Computed properties of CdGeCl4 (C2/m)

This crystal was built from CdGeBr4 (C2/m) by replacing Br by Cl.

The geometry is from rev-vdW-DF2 (VASP, 500 eV cutoff) under symmetry constraints. Single-point runs followed with G0W0@HSE06 (VASP). Values from r2SCAN+rVV10 (VASP) follow a separate relaxation.

Computing times, on virtual CPUs of a shared AMD EPYC server
Method | k-points | One run
rev-vdW-DF2 (VASP) | 7×4×7 | 1.8 min on 2 CPUs
r2SCAN+rVV10 (VASP) | 7×4×7 | 3 min on 4 CPUs
HSE06 (VASP) | 4×3×4 | 2.9 min on 16 CPUs
DD-PBE0 (VASP) | 4×3×4 | 3.2 min on 16 CPUs
G0W0@HSE06 (VASP) | 3×2×3 | 21 min on 16 CPUs
evGW0@PBEsol (VASP) | 3×2×3 | 12 min on 16 CPUs
One run is the wall time to compute the 6-atom cell from scratch, at fixed geometry with those k-points, plus any analysis of its bands, orbitals and charges, which differs between methods. One run of DD-PBE0 (VASP) leaves out the run for its permittivity.

A machine-learned potential finds that this structure, once disturbed, distorts and gains at least 5 meV per atom. The G0W0@HSE06 k-mesh misses a band edge, which was reached by a step of 0.11 eV along the rev-vdW-DF2 bands.

The crystal is monoclinic (C2/m). Its primitive cell in extended XYZ format, in Å:
6
Lattice="0 3.871 0 -3.085 0 5.998 6.7007 -1.9355 -0.3348" pbc="T T T"
Ge -1.543 1.935 2.999
Cl -0.763 0 4.698
Cl 4.379 1.935 0.965
Cl 2.823 0 4.019
Cl 0.793 1.935 1.644
Cd 0 0 0

Cd has 6 Cl at 2.66 Å; Ge has 6 Cl at 2.69 to 2.70 Å.

At 0 K, rev-vdW-DF2 finds a vibration that is very soft or unstable.

Property | rev-vdW-DF2 | G0W0@HSE06 | r2SCAN+rVV10
Band gap (eV) | 2.85 | 4.89 | 3.28
Formation energy (eV/atom) | −1.068 | n/a | −1.121
Volume per atom (Å³) | 25.26 | n/a | 24.99
Bulk modulus (GPa) | 21 | n/a | 22
Harmonic-mean electron mass (m_e) | 0.633 | n/a | n/a
Shear modulus (GPa) | 10 | n/a | 10

In rev-vdW-DF2 the gap is indirect; the valence edge is mainly Cl p and Ge s; the conduction edge is mainly Cd s and Cl p. The self-consistent evGW0@PBEsol in the program VASP gives a band gap of 4.59 eV.